Relaxed structures: CoAg2Al

Hydrostatic pressure was applied to CoAg2Al. The atoms and the lattice relaxed at each pressure.

CoAg2Al (P3m1), spin-polarized, relaxed in LDA (CP2K):
{"group": "P3m1", "cell": {"a": 2.782, "c": 8.495}, "sites": [["Ag", "1b", "1/3", "2/3", 0.9855], ["Ag", "1c", "2/3", "1/3", 0.2683], ["Al", "1a", 0, 0, 0.7265], ["Co", "1b", "1/3", "2/3", 0.5198]]}

CoAg2Al (P3m1), at 5 GPa, spin-polarized, relaxed in PBEsol (VASP):
{"group": "P3m1", "cell": {"a": 2.769, "c": 8.468}, "sites": [["Ag", "1b", "1/3", "2/3", 0.9867], ["Ag", "1c", "2/3", "1/3", 0.2674], ["Al", "1a", 0, 0, 0.7271], ["Co", "1b", "1/3", "2/3", 0.5188]]}

CoAg2Al (P3m1), at 5 GPa, spin-polarized, relaxed in LDA (CP2K):
{"group": "P3m1", "cell": {"a": 2.752, "c": 8.404}, "sites": [["Ag", "1b", "1/3", "2/3", 0.9856], ["Ag", "1c", "2/3", "1/3", 0.2678], ["Al", "1a", 0, 0, 0.727], ["Co", "1b", "1/3", "2/3", 0.5196]]}

CoAg2Al (P3m1), at 10 GPa, spin-polarized, relaxed in PBEsol (VASP):
{"group": "P3m1", "cell": {"a": 2.742, "c": 8.382}, "sites": [["Ag", "1b", "1/3", "2/3", 0.9867], ["Ag", "1c", "2/3", "1/3", 0.2671], ["Al", "1a", 0, 0, 0.7274], ["Co", "1b", "1/3", "2/3", 0.5187]]}

CoAg2Al (P3m1), at 10 GPa, spin-polarized, relaxed in LDA (CP2K):
{"group": "P3m1", "cell": {"a": 2.727, "c": 8.32}, "sites": [["Ag", "1b", "1/3", "2/3", 0.9856], ["Ag", "1c", "2/3", "1/3", 0.2676], ["Al", "1a", 0, 0, 0.7271], ["Co", "1b", "1/3", "2/3", 0.5197]]}

CoAg2Al (P3m1), at 15 GPa, spin-polarized, relaxed in PBEsol (VASP):
{"group": "P3m1", "cell": {"a": 2.717, "c": 8.312}, "sites": [["Ag", "1b", "1/3", "2/3", 0.9867], ["Ag", "1c", "2/3", "1/3", 0.267], ["Al", "1a", 0, 0, 0.7276], ["Co", "1b", "1/3", "2/3", 0.5187]]}
